Mg2LaTaO6 (P21/c)

This crystal was derived from Ba2LaTaO6 (P21/c) by replacing Ba by Mg.

We optimised the atoms and lattice with plane-wave r2SCAN in our DFT code, keeping the symmetry. We then ran the hybrid HSE06 (our DFT code) on the result. For comparison we relaxed it with PBEsol (our DFT code).

Computing times, on virtual CPUs of a shared AMD EPYC server
Method | k-points | One run
r2SCAN (our DFT code) | 5×4×3 | 62 s on 1 CPU
PBEsol (our DFT code) | 5×4×3 | 41 s on 1 CPU
r2SCAN+D3(BJ)-ATM (our DFT code) | 5×4×3 | 48 s on 1 CPU
TASK (VASP) | 5×4×3 | not given
HSE06 (our DFT code) | 3×2×2 | 57 s on 1 CPU
DD-PBE0+SOC (our DFT code) | 3×2×2 | 2.5 min on 4 CPUs
One run is the wall time to compute the 20-atom cell from scratch, at fixed geometry with those k-points, plus any analysis of its bands, orbitals and charges, which differs between methods. One run of DD-PBE0+SOC (our DFT code) leaves out the run for its permittivity.

An atom moved by 0.8 Å as the cell relaxed, so its bonds may not be those that it was built with. A machine-learned potential finds that this structure, once disturbed, distorts and gains at least 29 meV per atom.

data_Mg2LaTaO6
_symmetry_space_group_name_H-M 'P21/c'
_symmetry_Int_Tables_number 14
_cell_length_a 5.454
_cell_length_b 5.646
_cell_length_c 9.699
_cell_angle_alpha 90
_cell_angle_beta 124.15
_cell_angle_gamma 90
loop_
_atom_site_label
_atom_site_fract_x
_atom_site_fract_y
_atom_site_fract_z
O1 0.1532 0.8513 0.288
O2 0.2086 0.3611 0.0321
O3 0.5081 0.2868 0.3802
Mg1 0.1915 0.5149 0.2151
La1 0 0 0
Ta1 0.5 0 0.5

La has 6 O at 2.27 to 2.57 Å; Mg has 5 O at 2.02 to 2.26 Å; Ta has 6 O at 1.95 to 2.04 Å.

At 0 K, r2SCAN finds it unstable, with imaginary vibration at the zone centre (down to 63i cm⁻¹).

Band gap (eV): r2SCAN gives 4.59, HSE06 gives 5.64, PBEsol gives 4.05
Formation energy (eV/atom): r2SCAN gives −3.135, PBEsol gives −2.930
Volume per atom (Å³): r2SCAN gives 12.36, PBEsol gives 12.26
Bulk modulus (GPa): PBEsol gives 151
Long-wavelength refractive index: r2SCAN gives 2.03, PBEsol gives 2.13
Shear modulus (GPa): PBEsol gives 71

In r2SCAN the gap is indirect; the valence edge is mainly O p; the conduction edge is mainly Ta d and La d.